Relaxed structures: Na2HgO2

Shear strain was applied to Na2HgO2 between [100] and [001]. The strain is the decrease of the right angle between them, in hundredths of a radian. Only the atoms relaxed in the strained cells.

Na2HgO2 (I4/mmm), +1.2% shear strain between [100] and [001], relaxed in PBE (VASP):
{"group": "C2/m", "cell": {"a": 13.903, "b": 3.468, "c": 3.468, "beta": 103.75}, "sites": [["Hg", "2a", 0, 0, 0], ["Na", "4i", 0.1764, 0.5, 0.6782], ["O", "4i", 0.1489, 0, 0.1526]]}

Na2HgO2 (I4/mmm), +2.4% shear strain between [100] and [001], relaxed in PBE (VASP):
{"group": "C2/m", "cell": {"a": 13.864, "b": 3.468, "c": 3.468, "beta": 103.11}, "sites": [["Hg", "2a", 0, 0, 0], ["Na", "4i", 0.1764, 0.5, 0.6801], ["O", "4i", 0.1488, 0, 0.1565]]}

Na2HgO2 (I4/mmm), +3.6% shear strain between [100] and [001], relaxed in PBE (VASP):
{"group": "C2/m", "cell": {"a": 13.824, "b": 3.468, "c": 3.468, "beta": 102.46}, "sites": [["Hg", "2a", 0, 0, 0], ["Na", "4i", 0.1764, 0.5, 0.6824], ["O", "4i", 0.1488, 0, 0.1611]]}
